Crystal record: BaAgCuSe2 (Cmme)

The starting structure is a calculated one from the Alexandria database (agm004992544).

Structure relaxed by HSE06 in our DFT code. Relaxed separately: r2SCAN (our DFT code), the hybrid HSE12+SOC (our DFT code) and the machine-learned potential SevenNet-l3i5+D3(BJ).

Computing times, on virtual CPUs of a shared AMD EPYC server
Method | k-points | One run
HSE06 (our DFT code) | 4×4×4 | 49 s on 4 CPUs
r2SCAN (our DFT code) | 5×5×4 | 73 s on 1 CPU
r2SCAN+D3(BJ) (VASP) | 5×5×4 | not given
TM (VASP) | 5×5×4 | not given
HSE12+SOC (our DFT code) | 3×3×3 | 2.3 min on 8 CPUs
SevenNet-l3i5+D3(BJ) | n/a | under 1 s on 1 CPU
One run is the wall time to compute the 10-atom cell from scratch, at fixed geometry with those k-points, plus any analysis of its bands, orbitals and charges, which differs between methods. Semilocal runs correct the energies, forces and stresses of HSE06 (our DFT code) and HSE12+SOC (our DFT code) for a coarse k-mesh, and a single run's time leaves them out.

HSE12 is a refit of the screened hybrid HSE06, with more exact exchange.

Property | HSE06 | r2SCAN | HSE12+SOC | SevenNet-l3i5+D3(BJ)
Band gap (eV) | 1.90 | 1.28 | 2.19 | n/a
Formation energy (eV/atom) | −1.026 | −1.002 | n/a | −0.840
Volume per atom (Å³) | 24.67 | 24.46 | 24.65 | 23.68
Harmonic-mean hole mass (m_e) | 0.48 | 0.58 | 0.48 | n/a
Highest TO phonon at Γ (cm⁻¹) | n/a | n/a | 289 | 278

In HSE06 the gap is indirect.

At 0 K, PBEsol in our DFT code finds it unstable against strain, though HSE12+SOC finds no imaginary vibration at the zone centre.

data_BaAgCuSe2
_symmetry_space_group_name_H-M 'Cmme'
_symmetry_Int_Tables_number 67
_cell_length_a 6.038
_cell_length_b 14.189
_cell_length_c 5.76
_cell_angle_alpha 90
_cell_angle_beta 90
_cell_angle_gamma 90
loop_
_atom_site_label
_atom_site_fract_x
_atom_site_fract_y
_atom_site_fract_z
Cu1 0 0 0.5
Se1 0 0.1275 0.2544
Ag1 0.25 0 0
Ba1 0 0.75 0.2468